Relaxed structures: TiTaSb

One point defect at a time was put into TiTaSb: Ti vacancy; Ta-on-Ti antisite. The perfect cell has 30 atoms. Its lattice was held, and the atoms relaxed.

A neutral Ti vacancy in TiTaSb (I4/mmm), 30-atom cell, relaxed in r2SCAN:
{"group": "I4", "cell": {"a": 9.021, "c": 14.333}, "sites": [["Sb", "2a", 0, 0, 0.0541], ["Sb", "2a", 0, 0, 0.7525], ["Sb", "8c", 0.0973, 0.7106, 0.252], ["Sb", "8c", 0.1012, 0.7006, 0.5473], ["Ta", "4b", 0, 0.5, 0.3989], ["Ta", "8c", 0.0992, 0.2001, 0.3997], ["Ta", "8c", 0.1006, 0.1989, 0.8998], ["Ti", "2a", 0, 0, 0.5583], ["Ti", "8c", 0.0943, 0.6998, 0.742], ["Ti", "8c", 0.0986, 0.6967, 0.058]]}

A neutral Ti vacancy in TiTaSb (I4/mmm), 30-atom cell, relaxed in PBEsol:
{"group": "I4", "cell": {"a": 8.931, "c": 14.267}, "sites": [["Sb", "2a", 0, 0, 0.0558], ["Sb", "2a", 0, 0, 0.7524], ["Sb", "8c", 0.0972, 0.7126, 0.2513], ["Sb", "8c", 0.1017, 0.7008, 0.5476], ["Ta", "4b", 0, 0.5, 0.3985], ["Ta", "8c", 0.0986, 0.2, 0.3998], ["Ta", "8c", 0.1012, 0.1987, 0.8998], ["Ti", "2a", 0, 0, 0.5595], ["Ti", "8c", 0.0934, 0.699, 0.7413], ["Ti", "8c", 0.0986, 0.6959, 0.0586]]}

A neutral Ta-on-Ti antisite in TiTaSb (I4/mmm), 30-atom cell, relaxed in r2SCAN:
{"group": "I4", "cell": {"a": 9.021, "c": 14.333}, "sites": [["Sb", "2a", 0, 0, 0.0481], ["Sb", "2a", 0, 0, 0.7521], ["Sb", "8c", 0.0994, 0.6999, 0.5471], ["Sb", "8c", 0.0999, 0.6959, 0.2522], ["Ta", "2a", 0, 0, 0.2483], ["Ta", "4b", 0, 0.5, 0.4003], ["Ta", "8c", 0.0982, 0.2002, 0.9001], ["Ta", "8c", 0.1015, 0.2004, 0.3995], ["Ti", "2a", 0, 0, 0.5572], ["Ti", "8c", 0.1007, 0.7006, 0.0574], ["Ti", "8c", 0.1028, 0.702, 0.742]]}

A neutral Ta-on-Ti antisite in TiTaSb (I4/mmm), 30-atom cell, relaxed in PBEsol:
{"group": "I4", "cell": {"a": 8.931, "c": 14.267}, "sites": [["Sb", "2a", 0, 0, 0.0481], ["Sb", "2a", 0, 0, 0.7519], ["Sb", "8c", 0.0993, 0.6998, 0.5474], ["Sb", "8c", 0.0996, 0.6952, 0.252], ["Ta", "2a", 0, 0, 0.247], ["Ta", "4b", 0, 0.5, 0.4004], ["Ta", "8c", 0.0981, 0.2004, 0.9001], ["Ta", "8c", 0.1017, 0.2004, 0.3995], ["Ti", "2a", 0, 0, 0.5582], ["Ti", "8c", 0.1006, 0.701, 0.0584], ["Ti", "8c", 0.1032, 0.7025, 0.7411]]}
